Relaxed structures: C28H12F4N4O2S2

Hydrostatic pressure was applied to C28H12F4N4O2S2. The atoms and the lattice relaxed at each pressure.

C28H12F4N4O2S2 (P-1), relaxed in r2SCAN+D4:
{"group": "P-1", "cell": {"a": 6.919, "b": 7.897, "c": 11.558, "alpha": 70.8, "beta": 85.09, "gamma": 74.17}, "sites": [["C", "2i", 0.0015, 0.239, 0.2735], ["C", "2i", 0.0287, 0.541, 0.6102], ["C", "2i", 0.0542, 0.5797, 0.7167], ["C", "2i", 0.0596, 0.3189, 0.4992], ["C", "2i", 0.0875, 0.3573, 0.602], ["C", "2i", 0.1356, 0.441, 0.8267], ["C", "2i", 0.2561, 0.8953, 0.9881], ["C", "2i", 0.3351, 0.5978, 0.1373], ["C", "2i", 0.3522, 0.6692, 0.2296], ["C", "2i", 0.3888, 0.404, 0.1583], ["C", "2i", 0.4288, 0.5443, 0.3431], ["C", "2i", 0.4594, 0.5791, 0.452], ["C", "2i", 0.469, 0.2804, 0.2689], ["C", "2i", 0.4904, 0.3499, 0.3619], ["F", "2i", 0.1206, 0.144, 0.5006], ["F", "2i", 0.1748, 0.2176, 0.6981], ["H", "2i", 0.1549, 0.9629, 0.0467], ["H", "2i", 0.1989, 0.9537, 0.8948], ["H", "2i", 0.3075, 0.8165, 0.2163], ["H", "2i", 0.3668, 0.3559, 0.0842], ["H", "2i", 0.4056, 0.9146, 0.9918], ["H", "2i", 0.4871, 0.8675, 0.7169], ["N", "2i", 0.0445, 0.0957, 0.2581], ["N", "2i", 0.2011, 0.3339, 0.919], ["O", "2i", 0.2678, 0.7018, 0.0235], ["S", "2i", 0.4137, 0.7799, 0.4914]]}

C28H12F4N4O2S2 (P-1), at 1 GPa, relaxed in r2SCAN+D3(BJ) (doubtful: two programs disagree under rVV10):
{"group": "P-1", "cell": {"a": 6.706, "b": 7.721, "c": 11.395, "alpha": 70.2, "beta": 84.65, "gamma": 74.66}, "sites": [["C", "2i", 0.0058, 0.232, 0.2718], ["C", "2i", 0.0284, 0.5428, 0.6112], ["C", "2i", 0.0523, 0.5829, 0.7191], ["C", "2i", 0.0602, 0.3147, 0.5007], ["C", "2i", 0.0886, 0.3549, 0.6043], ["C", "2i", 0.1314, 0.4409, 0.8317], ["C", "2i", 0.2561, 0.8995, 0.9788], ["C", "2i", 0.3364, 0.5963, 0.1323], ["C", "2i", 0.3552, 0.6707, 0.2244], ["C", "2i", 0.3904, 0.3979, 0.1557], ["C", "2i", 0.4315, 0.5438, 0.3405], ["C", "2i", 0.46, 0.5807, 0.4504], ["C", "2i", 0.4727, 0.2722, 0.2683], ["C", "2i", 0.4938, 0.3444, 0.3617], ["F", "2i", 0.1222, 0.1358, 0.5033], ["F", "2i", 0.1791, 0.213, 0.7024], ["H", "2i", 0.16, 0.9675, 0.0411], ["H", "2i", 0.1886, 0.9596, 0.8864], ["H", "2i", 0.3104, 0.8214, 0.2098], ["H", "2i", 0.3654, 0.3479, 0.0819], ["H", "2i", 0.4117, 0.9202, 0.9758], ["H", "2i", 0.4832, 0.8792, 0.716], ["N", "2i", 0.0522, 0.0856, 0.2568], ["N", "2i", 0.1944, 0.3303, 0.9263], ["O", "2i", 0.2663, 0.7014, 0.0168], ["S", "2i", 0.4116, 0.7868, 0.4883]]}

C28H12F4N4O2S2 (P-1), at 1 GPa, relaxed in r2SCAN+D4:
{"group": "P-1", "cell": {"a": 6.72, "b": 7.736, "c": 11.404, "alpha": 70.27, "beta": 84.69, "gamma": 74.59}, "sites": [["C", "2i", 0.0052, 0.2325, 0.272], ["C", "2i", 0.0285, 0.5426, 0.6111], ["C", "2i", 0.0527, 0.5826, 0.7188], ["C", "2i", 0.0602, 0.3152, 0.5006], ["C", "2i", 0.0887, 0.3552, 0.6041], ["C", "2i", 0.132, 0.441, 0.8313], ["C", "2i", 0.2562, 0.8993, 0.9796], ["C", "2i", 0.3361, 0.5966, 0.1328], ["C", "2i", 0.3546, 0.6706, 0.225], ["C", "2i", 0.3901, 0.3987, 0.1559], ["C", "2i", 0.4311, 0.5439, 0.3408], ["C", "2i", 0.4599, 0.5804, 0.4506], ["C", "2i", 0.4723, 0.2731, 0.2683], ["C", "2i", 0.4934, 0.3451, 0.3617], ["F", "2i", 0.1223, 0.1366, 0.503], ["F", "2i", 0.1791, 0.2135, 0.7019], ["H", "2i", 0.1598, 0.9676, 0.0416], ["H", "2i", 0.1896, 0.9594, 0.8872], ["H", "2i", 0.3098, 0.8211, 0.2106], ["H", "2i", 0.3654, 0.3489, 0.082], ["H", "2i", 0.4115, 0.9195, 0.9772], ["H", "2i", 0.4835, 0.878, 0.7162], ["N", "2i", 0.0512, 0.0863, 0.2571], ["N", "2i", 0.1953, 0.3306, 0.9256], ["O", "2i", 0.2662, 0.7017, 0.0174], ["S", "2i", 0.4116, 0.7859, 0.4887]]}

C28H12F4N4O2S2 (P-1), at 2 GPa, relaxed in r2SCAN+D3(BJ):
{"group": "P-1", "cell": {"a": 6.568, "b": 7.62, "c": 11.263, "alpha": 70.56, "beta": 85.5, "gamma": 75.02}, "sites": [["C", "2i", 0.0079, 0.4987, 0.7292], ["C", "2i", 0.0282, 0.1556, 0.3883], ["C", "2i", 0.0515, 0.3052, 0.2797], ["C", "2i", 0.0605, 0.814, 0.4985], ["C", "2i", 0.0894, 0.9593, 0.3945], ["C", "2i", 0.1294, 0.2756, 0.1656], ["C", "2i", 0.256, 0.8773, 0.0256], ["C", "2i", 0.3373, 0.7258, 0.8704], ["C", "2i", 0.3571, 0.8939, 0.7782], ["C", "2i", 0.3911, 0.5493, 0.8461], ["C", "2i", 0.4329, 0.8829, 0.6609], ["C", "2i", 0.4604, 0.0312, 0.5503], ["C", "2i", 0.4746, 0.5357, 0.7325], ["C", "2i", 0.4954, 0.703, 0.6387], ["F", "2i", 0.123, 0.636, 0.4954], ["F", "2i", 0.1824, 0.9155, 0.2956], ["H", "2i", 0.1631, 0.0095, 0.9609], ["H", "2i", 0.1818, 0.8473, 0.1169], ["H", "2i", 0.3128, 0.0314, 0.7932], ["H", "2i", 0.364, 0.4246, 0.9199], ["H", "2i", 0.4152, 0.8922, 0.0325], ["H", "2i", 0.481, 0.6013, 0.2837], ["N", "2i", 0.0564, 0.3357, 0.744], ["N", "2i", 0.1909, 0.2584, 0.07], ["O", "2i", 0.2656, 0.7155, 0.9868], ["S", "2i", 0.4108, 0.2773, 0.513]]}

C28H12F4N4O2S2 (P-1), at 2 GPa, relaxed in rVV10:
{"group": "P-1", "cell": {"a": 6.588, "b": 7.615, "c": 11.327, "alpha": 70.75, "beta": 84.78, "gamma": 74.88}, "sites": [["C", "2i", 0.0097, 0.4956, 0.7296], ["C", "2i", 0.0284, 0.1569, 0.3879], ["C", "2i", 0.0511, 0.3072, 0.2789], ["C", "2i", 0.0606, 0.8133, 0.4981], ["C", "2i", 0.0902, 0.9593, 0.3941], ["C", "2i", 0.1289, 0.2765, 0.1644], ["C", "2i", 0.2553, 0.876, 0.0274], ["C", "2i", 0.3382, 0.7222, 0.8708], ["C", "2i", 0.3578, 0.8915, 0.7789], ["C", "2i", 0.3923, 0.545, 0.8454], ["C", "2i", 0.4337, 0.8811, 0.661], ["C", "2i", 0.4604, 0.0306, 0.5508], ["C", "2i", 0.4765, 0.532, 0.731], ["C", "2i", 0.4971, 0.7005, 0.6377], ["F", "2i", 0.1244, 0.6327, 0.4938], ["F", "2i", 0.1861, 0.9139, 0.2939], ["H", "2i", 0.1624, 0.0084, 0.9631], ["H", "2i", 0.1799, 0.8456, 0.1192], ["H", "2i", 0.312, 0.0299, 0.7946], ["H", "2i", 0.3642, 0.4194, 0.9187], ["H", "2i", 0.415, 0.8916, 0.0335], ["H", "2i", 0.4789, 0.6056, 0.2861], ["N", "2i", 0.0598, 0.3312, 0.7443], ["N", "2i", 0.1901, 0.2589, 0.068], ["O", "2i", 0.2661, 0.7114, 0.9884], ["S", "2i", 0.4088, 0.2787, 0.5153]]}

C28H12F4N4O2S2 (P-1), at 2 GPa, relaxed in r2SCAN+D4:
{"group": "P-1", "cell": {"a": 6.579, "b": 7.632, "c": 11.277, "alpha": 70.5, "beta": 85.43, "gamma": 74.96}, "sites": [["C", "2i", 0.0075, 0.4993, 0.7289], ["C", "2i", 0.0283, 0.1554, 0.3884], ["C", "2i", 0.0517, 0.3048, 0.2799], ["C", "2i", 0.0605, 0.8142, 0.4986], ["C", "2i", 0.0895, 0.9594, 0.3947], ["C", "2i", 0.1298, 0.2753, 0.166], ["C", "2i", 0.2561, 0.8777, 0.0249], ["C", "2i", 0.337, 0.7265, 0.8699], ["C", "2i", 0.3567, 0.8943, 0.7776], ["C", "2i", 0.3909, 0.5502, 0.8458], ["C", "2i", 0.4327, 0.8831, 0.6606], ["C", "2i", 0.4603, 0.0311, 0.5502], ["C", "2i", 0.4744, 0.5365, 0.7324], ["C", "2i", 0.4952, 0.7036, 0.6386], ["F", "2i", 0.1231, 0.6364, 0.4955], ["F", "2i", 0.1823, 0.9155, 0.2959], ["H", "2i", 0.1631, 0.0099, 0.9605], ["H", "2i", 0.1825, 0.8476, 0.1164], ["H", "2i", 0.3123, 0.0317, 0.7926], ["H", "2i", 0.3642, 0.4256, 0.9197], ["H", "2i", 0.4151, 0.8925, 0.0315], ["H", "2i", 0.4811, 0.6004, 0.2836], ["N", "2i", 0.0557, 0.3365, 0.7437], ["N", "2i", 0.1916, 0.2583, 0.0705], ["O", "2i", 0.2654, 0.7162, 0.9862], ["S", "2i", 0.4108, 0.2769, 0.5127]]}

C28H12F4N4O2S2 (P-1), at 3 GPa, relaxed in r2SCAN+D3(BJ):
{"group": "P-1", "cell": {"a": 6.459, "b": 7.544, "c": 11.169, "alpha": 70.82, "beta": 85.77, "gamma": 75.34}, "sites": [["C", "2i", 0.0098, 0.4948, 0.7298], ["C", "2i", 0.028, 0.157, 0.3879], ["C", "2i", 0.0506, 0.3078, 0.2788], ["C", "2i", 0.0607, 0.8129, 0.4979], ["C", "2i", 0.09, 0.9595, 0.3936], ["C", "2i", 0.1274, 0.2779, 0.1637], ["C", "2i", 0.2558, 0.8768, 0.0286], ["C", "2i", 0.3382, 0.7238, 0.8724], ["C", "2i", 0.359, 0.893, 0.7801], ["C", "2i", 0.3916, 0.5463, 0.8474], ["C", "2i", 0.4342, 0.8818, 0.6619], ["C", "2i", 0.4608, 0.0313, 0.5509], ["C", "2i", 0.4763, 0.5322, 0.7332], ["C", "2i", 0.4968, 0.7008, 0.639], ["F", "2i", 0.1237, 0.6337, 0.4943], ["F", "2i", 0.1848, 0.9157, 0.294], ["H", "2i", 0.1664, 0.0102, 0.9618], ["H", "2i", 0.1753, 0.8491, 0.1188], ["H", "2i", 0.3154, 0.0315, 0.7955], ["H", "2i", 0.3628, 0.4209, 0.9211], ["H", "2i", 0.4178, 0.8894, 0.0391], ["H", "2i", 0.4793, 0.6059, 0.2833], ["N", "2i", 0.0601, 0.3306, 0.7445], ["N", "2i", 0.1876, 0.2598, 0.0673], ["O", "2i", 0.2653, 0.7135, 0.9894], ["S", "2i", 0.4102, 0.279, 0.514]]}

C28H12F4N4O2S2 (P-1), at 3 GPa, relaxed in rVV10:
{"group": "P-1", "cell": {"a": 6.479, "b": 7.546, "c": 11.236, "alpha": 71.01, "beta": 85.09, "gamma": 75.19}, "sites": [["C", "2i", 0.0116, 0.492, 0.7301], ["C", "2i", 0.028, 0.1582, 0.3875], ["C", "2i", 0.0502, 0.3096, 0.278], ["C", "2i", 0.0608, 0.8124, 0.4975], ["C", "2i", 0.0907, 0.9596, 0.3932], ["C", "2i", 0.1268, 0.2786, 0.1626], ["C", "2i", 0.2549, 0.8758, 0.0299], ["C", "2i", 0.3393, 0.7203, 0.8726], ["C", "2i", 0.3597, 0.8905, 0.7807], ["C", "2i", 0.3933, 0.5421, 0.8465], ["C", "2i", 0.4351, 0.88, 0.6619], ["C", "2i", 0.4608, 0.0306, 0.5514], ["C", "2i", 0.4786, 0.5287, 0.7316], ["C", "2i", 0.4987, 0.6984, 0.6379], ["F", "2i", 0.1251, 0.6308, 0.4927], ["F", "2i", 0.1885, 0.9144, 0.2924], ["H", "2i", 0.1649, 0.009, 0.9635], ["H", "2i", 0.1736, 0.8475, 0.1206], ["H", "2i", 0.3145, 0.0298, 0.7967], ["H", "2i", 0.3635, 0.4159, 0.9197], ["H", "2i", 0.4172, 0.8896, 0.0392], ["H", "2i", 0.4764, 0.6098, 0.2858], ["N", "2i", 0.0633, 0.3267, 0.7447], ["N", "2i", 0.1865, 0.2601, 0.0655], ["O", "2i", 0.2659, 0.7095, 0.9908], ["S", "2i", 0.4081, 0.28, 0.5163]]}

C28H12F4N4O2S2 (P-1), at 3 GPa, relaxed in r2SCAN+D4:
{"group": "P-1", "cell": {"a": 6.469, "b": 7.552, "c": 11.176, "alpha": 70.79, "beta": 85.78, "gamma": 75.29}, "sites": [["C", "2i", 0.0093, 0.4953, 0.7296], ["C", "2i", 0.0281, 0.1568, 0.388], ["C", "2i", 0.0509, 0.3074, 0.2789], ["C", "2i", 0.0607, 0.8131, 0.498], ["C", "2i", 0.09, 0.9595, 0.3938], ["C", "2i", 0.1279, 0.2776, 0.164], ["C", "2i", 0.256, 0.8771, 0.028], ["C", "2i", 0.338, 0.7243, 0.8719], ["C", "2i", 0.3586, 0.8933, 0.7796], ["C", "2i", 0.3916, 0.5468, 0.847], ["C", "2i", 0.434, 0.882, 0.6616], ["C", "2i", 0.4608, 0.0312, 0.5507], ["C", "2i", 0.4761, 0.5328, 0.733], ["C", "2i", 0.4966, 0.7012, 0.6388], ["F", "2i", 0.1237, 0.6341, 0.4944], ["F", "2i", 0.1848, 0.9157, 0.2943], ["H", "2i", 0.166, 0.0104, 0.9615], ["H", "2i", 0.1765, 0.8491, 0.1184], ["H", "2i", 0.3149, 0.0317, 0.7949], ["H", "2i", 0.3631, 0.4216, 0.9208], ["H", "2i", 0.4178, 0.8899, 0.038], ["H", "2i", 0.4793, 0.6052, 0.2834], ["N", "2i", 0.0592, 0.3313, 0.7442], ["N", "2i", 0.1883, 0.2597, 0.0677], ["O", "2i", 0.2652, 0.7139, 0.9889], ["S", "2i", 0.4102, 0.2786, 0.5138]]}

C28H12F4N4O2S2 (P-1), at 4 GPa, relaxed in r2SCAN+D3(BJ):
{"group": "P-1", "cell": {"a": 6.367, "b": 7.481, "c": 11.092, "alpha": 71.06, "beta": 85.97, "gamma": 75.57}, "sites": [["C", "2i", 0.011, 0.4917, 0.7303], ["C", "2i", 0.0278, 0.1581, 0.3876], ["C", "2i", 0.0501, 0.3098, 0.278], ["C", "2i", 0.0609, 0.8121, 0.4974], ["C", "2i", 0.0905, 0.9596, 0.3928], ["C", "2i", 0.1262, 0.2795, 0.1622], ["C", "2i", 0.2558, 0.8763, 0.0307], ["C", "2i", 0.3391, 0.7217, 0.8739], ["C", "2i", 0.3605, 0.8919, 0.7816], ["C", "2i", 0.3923, 0.5433, 0.8481], ["C", "2i", 0.4352, 0.8807, 0.6626], ["C", "2i", 0.4611, 0.0313, 0.5514], ["C", "2i", 0.4779, 0.529, 0.7333], ["C", "2i", 0.498, 0.6987, 0.6389], ["F", "2i", 0.1243, 0.6319, 0.4933], ["F", "2i", 0.1874, 0.916, 0.2928], ["H", "2i", 0.1681, 0.0102, 0.9625], ["H", "2i", 0.1711, 0.8502, 0.1202], ["H", "2i", 0.3175, 0.0312, 0.7974], ["H", "2i", 0.3619, 0.4174, 0.9217], ["H", "2i", 0.4198, 0.8879, 0.0433], ["H", "2i", 0.4773, 0.6099, 0.2835], ["N", "2i", 0.0627, 0.3266, 0.7448], ["N", "2i", 0.1853, 0.2604, 0.0652], ["O", "2i", 0.2653, 0.7113, 0.9915], ["S", "2i", 0.4095, 0.2802, 0.5151]]}

C28H12F4N4O2S2 (P-1), at 4 GPa, relaxed in rVV10:
{"group": "P-1", "cell": {"a": 6.388, "b": 7.488, "c": 11.165, "alpha": 71.23, "beta": 85.25, "gamma": 75.44}, "sites": [["C", "2i", 0.013, 0.4891, 0.7306], ["C", "2i", 0.0276, 0.1592, 0.3872], ["C", "2i", 0.0494, 0.3116, 0.2773], ["C", "2i", 0.0611, 0.8117, 0.4969], ["C", "2i", 0.0911, 0.9598, 0.3924], ["C", "2i", 0.1253, 0.2803, 0.1612], ["C", "2i", 0.2547, 0.8754, 0.0319], ["C", "2i", 0.3404, 0.7185, 0.874], ["C", "2i", 0.3616, 0.8896, 0.7822], ["C", "2i", 0.3941, 0.5395, 0.8473], ["C", "2i", 0.4362, 0.879, 0.6626], ["C", "2i", 0.4612, 0.0306, 0.5518], ["C", "2i", 0.4804, 0.526, 0.7318], ["C", "2i", 0.5, 0.6966, 0.6379], ["F", "2i", 0.1259, 0.6292, 0.4917], ["F", "2i", 0.1908, 0.9148, 0.2911], ["H", "2i", 0.1671, 0.0093, 0.9639], ["H", "2i", 0.1685, 0.849, 0.1217], ["H", "2i", 0.317, 0.0295, 0.7985], ["H", "2i", 0.3627, 0.4129, 0.9204], ["H", "2i", 0.4191, 0.8879, 0.0437], ["H", "2i", 0.4743, 0.6134, 0.2858], ["N", "2i", 0.066, 0.3229, 0.7448], ["N", "2i", 0.1839, 0.2608, 0.0635], ["O", "2i", 0.2659, 0.7077, 0.9927], ["S", "2i", 0.4074, 0.281, 0.5173]]}

C28H12F4N4O2S2 (P-1), at 4 GPa, relaxed in r2SCAN+D4:
{"group": "P-1", "cell": {"a": 6.375, "b": 7.488, "c": 11.101, "alpha": 71.01, "beta": 85.95, "gamma": 75.53}, "sites": [["C", "2i", 0.0108, 0.4921, 0.7302], ["C", "2i", 0.0279, 0.1579, 0.3877], ["C", "2i", 0.0503, 0.3095, 0.2782], ["C", "2i", 0.0609, 0.8122, 0.4975], ["C", "2i", 0.0905, 0.9597, 0.393], ["C", "2i", 0.1264, 0.2793, 0.1625], ["C", "2i", 0.2559, 0.8764, 0.0302], ["C", "2i", 0.3389, 0.7222, 0.8734], ["C", "2i", 0.3603, 0.8922, 0.7812], ["C", "2i", 0.3922, 0.5439, 0.8479], ["C", "2i", 0.4351, 0.8808, 0.6624], ["C", "2i", 0.4611, 0.0312, 0.5512], ["C", "2i", 0.4777, 0.5296, 0.7332], ["C", "2i", 0.4978, 0.6992, 0.6388], ["F", "2i", 0.1242, 0.6322, 0.4935], ["F", "2i", 0.1871, 0.916, 0.293], ["H", "2i", 0.1681, 0.0105, 0.9622], ["H", "2i", 0.1717, 0.8503, 0.1198], ["H", "2i", 0.3173, 0.0314, 0.7969], ["H", "2i", 0.3621, 0.4181, 0.9215], ["H", "2i", 0.4199, 0.888, 0.0426], ["H", "2i", 0.4775, 0.6093, 0.2835], ["N", "2i", 0.0622, 0.3271, 0.7446], ["N", "2i", 0.1857, 0.2604, 0.0655], ["O", "2i", 0.2653, 0.7117, 0.991], ["S", "2i", 0.4096, 0.2798, 0.5149]]}
